Relaxed structures: PtSi

In PtSi, every Pt atom was replaced by Ru, Pd or Ir. Each began in the structure of PtSi, and the atoms and the lattice relaxed within its symmetry.

PtSi (P4/nmm), relaxed in r2SCAN (VASP):
{"group": "P4/nmm", "origin": 2, "cell": {"a": 3.433, "c": 4.936}, "sites": [["Pt", "2c", 0.25, 0.25, 0.8216], ["Si", "2c", 0.25, 0.25, 0.3325]]}

PtSi (P4/nmm), relaxed in LDA (GPAW):
{"group": "P4/nmm", "origin": 2, "cell": {"a": 3.392, "c": 4.914}, "sites": [["Pt", "2c", 0.25, 0.25, 0.8242], ["Si", "2c", 0.25, 0.25, 0.3329]]}

PtSi (P4/nmm), relaxed in OFR2 (VASP):
{"group": "P4/nmm", "origin": 2, "cell": {"a": 3.426, "c": 4.93}, "sites": [["Pt", "2c", 0.25, 0.25, 0.8217], ["Si", "2c", 0.25, 0.25, 0.3311]]}

PtSi (P4/nmm), relaxed in MS2 (VASP):
{"group": "P4/nmm", "origin": 2, "cell": {"a": 3.397, "c": 4.937}, "sites": [["Pt", "2c", 0.25, 0.25, 0.8252], ["Si", "2c", 0.25, 0.25, 0.3345]]}

PtSi (P4/nmm), relaxed in HSE06 (VASP):
{"group": "P4/nmm", "origin": 2, "cell": {"a": 3.409, "c": 4.926}, "sites": [["Pt", "2c", 0.25, 0.25, 0.8246], ["Si", "2c", 0.25, 0.25, 0.3354]]}

RuSi (P4/nmm), relaxed in LDA (GPAW):
{"group": "P4/nmm", "origin": 2, "cell": {"a": 3.065, "c": 5.468}, "sites": [["Ru", "2c", 0.25, 0.25, 0.8156], ["Si", "2c", 0.25, 0.25, 0.3658]]}

RuSi (P4/nmm), relaxed in OFR2 (VASP):
{"group": "P4/nmm", "origin": 2, "cell": {"a": 3.084, "c": 5.511}, "sites": [["Ru", "2c", 0.25, 0.25, 0.8136], ["Si", "2c", 0.25, 0.25, 0.3667]]}

RuSi (P4/nmm), relaxed in MS2 (VASP):
{"group": "P4/nmm", "origin": 2, "cell": {"a": 3.075, "c": 5.524}, "sites": [["Ru", "2c", 0.25, 0.25, 0.8147], ["Si", "2c", 0.25, 0.25, 0.3667]]}

PdSi (P4/nmm), relaxed in LDA (GPAW):
{"group": "P4/nmm", "origin": 2, "cell": {"a": 3.339, "c": 4.937}, "sites": [["Pd", "2c", 0.25, 0.25, 0.8347], ["Si", "2c", 0.25, 0.25, 0.341]]}

PdSi (P4/nmm), relaxed in OFR2 (VASP):
{"group": "P4/nmm", "origin": 2, "cell": {"a": 3.375, "c": 4.958}, "sites": [["Pd", "2c", 0.25, 0.25, 0.8339], ["Si", "2c", 0.25, 0.25, 0.3409]]}

PdSi (P4/nmm), relaxed in MS2 (VASP):
{"group": "P4/nmm", "origin": 2, "cell": {"a": 3.345, "c": 4.995}, "sites": [["Pd", "2c", 0.25, 0.25, 0.8349], ["Si", "2c", 0.25, 0.25, 0.3434]]}

IrSi (P4/nmm), unstable to distortion according to a learned potential, relaxed in r2SCAN (VASP):
{"group": "P4/nmm", "origin": 2, "cell": {"a": 3.245, "c": 5.28}, "sites": [["Ir", "2c", 0.25, 0.25, 0.808], ["Si", "2c", 0.25, 0.25, 0.3513]]}

IrSi (P4/nmm), unstable to distortion according to a learned potential, relaxed in PBEsol (VASP):
{"group": "P4/nmm", "origin": 2, "cell": {"a": 3.227, "c": 5.278}, "sites": [["Ir", "2c", 0.25, 0.25, 0.8106], ["Si", "2c", 0.25, 0.25, 0.352]]}

IrSi (P4/nmm), unstable to distortion according to a learned potential, relaxed in LDA (GPAW):
{"group": "P4/nmm", "origin": 2, "cell": {"a": 3.213, "c": 5.232}, "sites": [["Ir", "2c", 0.25, 0.25, 0.811], ["Si", "2c", 0.25, 0.25, 0.3506]]}

IrSi (P4/nmm), unstable to distortion according to a learned potential, relaxed in OFR2 (VASP):
{"group": "P4/nmm", "origin": 2, "cell": {"a": 3.25, "c": 5.234}, "sites": [["Ir", "2c", 0.25, 0.25, 0.8097], ["Si", "2c", 0.25, 0.25, 0.3487]]}

IrSi (P4/nmm), unstable to distortion according to a learned potential, relaxed in MS2 (VASP):
{"group": "P4/nmm", "origin": 2, "cell": {"a": 3.222, "c": 5.264}, "sites": [["Ir", "2c", 0.25, 0.25, 0.8119], ["Si", "2c", 0.25, 0.25, 0.3519]]}

RuSi (P4/nmm), held on the lattice of PtSi, spin-polarized, relaxed in r2SCAN (VASP):
{"group": "P4/nmm", "origin": 2, "cell": {"a": 3.433, "c": 4.936}, "sites": [["Ru", "2c", 0.25, 0.25, 0.8257], ["Si", "2c", 0.25, 0.25, 0.3474]]}

RuSi (P4/nmm), held on the lattice of PtSi, spin-polarized, relaxed in PBEsol (VASP):
{"group": "P4/nmm", "origin": 2, "cell": {"a": 3.406, "c": 4.942}, "sites": [["Ru", "2c", 0.25, 0.25, 0.8233], ["Si", "2c", 0.25, 0.25, 0.3466]]}

RuSi (P4/nmm), held on the lattice of PtSi, spin-polarized, relaxed in LDA (GPAW):
{"group": "P4/nmm", "origin": 2, "cell": {"a": 3.392, "c": 4.914}, "sites": [["Ru", "2c", 0.25, 0.25, 0.8225], ["Si", "2c", 0.25, 0.25, 0.3449]]}

RuSi (P4/nmm), held on the lattice of PtSi, spin-polarized, relaxed in OFR2 (VASP):
{"group": "P4/nmm", "origin": 2, "cell": {"a": 3.426, "c": 4.93}, "sites": [["Ru", "2c", 0.25, 0.25, 0.8235], ["Si", "2c", 0.25, 0.25, 0.345]]}

RuSi (P4/nmm), held on the lattice of PtSi, spin-polarized, relaxed in MS2 (VASP):
{"group": "P4/nmm", "origin": 2, "cell": {"a": 3.397, "c": 4.937}, "sites": [["Ru", "2c", 0.25, 0.25, 0.827], ["Si", "2c", 0.25, 0.25, 0.3487]]}
